Monoclinic Ta6WGe7 from first principles

This crystal was modelled from Ta6WC7 (C2/m; itself made from TaC by substitution) by replacing C by Ge.

We optimised the atoms and lattice with plane-wave r2SCAN in VASP, keeping the symmetry. For comparison we relaxed it with PBEsol (Quantum ESPRESSO) and the machine-learned potential MACE-MPA-0.

Computing times, on virtual CPUs of a shared Intel Xeon server
Method | k-points | One run
r2SCAN (VASP) | 7×7×4 | not given
r2SCAN (GPAW) | 7×7×4 | 8.4 min on 8 CPUs
PBEsol (Quantum ESPRESSO) | 7×7×4 | not given
SCAN (GPAW) | 7×7×4 | 9.4 min on 8 CPUs
MACE-MPA-0 | n/a | under 1 s on 1 CPU
One run is the wall time to compute the 14-atom cell from scratch, at fixed geometry with those k-points, plus any analysis of its bands, orbitals and charges, which differs between methods.

An atom moved by 1.1 Å as the cell relaxed, so its bonds may not be those that it was built with. The cell's proportions changed by 24% as it relaxed. A machine-learned potential finds that this structure, once disturbed, distorts and gains at least 120 meV per atom. The density of states is a broadened average over interpolated bands, and can be 20% or more from the value at the Fermi level itself.

Property | Method and value
Formation energy (eV/atom) | r2SCAN gives 0.063, PBEsol gives 0.003, MACE-MPA-0 gives 0.015
Volume per atom (Å³) | r2SCAN gives 17.56, PBEsol gives 17.22, MACE-MPA-0 gives 17.75
Density of states within 0.4 eV of E_F (states/eV per atom) | r2SCAN gives 0.52, PBEsol gives 0.55

It has no band gap in r2SCAN, and the states at the Fermi level are mainly Ta d.

At 0 K, MACE-MPA-0 finds it unstable against strain. In r2SCAN it is unstable against its elements.

The crystal is monoclinic (C2/m). Its primitive cell in extended XYZ format, in Å:
14
Lattice="6.0135 -2.4623 0.6483 6.0135 2.4623 0.6483 -0.2924 0 8.2707" pbc="T T T"
Ge 11.848 0 3.971
Ge 7.185 0 4.006
Ge 4.55 0 5.561
Ge -0.114 0 5.596
Ge 9.401 0 8.173
Ge 6.013 0 0.648
Ge 2.334 0 1.394
Ta 2.18 0 4.063
Ta 9.554 0 5.504
Ta 7.01 0 6.733
Ta 2.233 0 7.025
Ta 9.501 0 2.542
Ta 4.724 0 2.834
W 0 0 0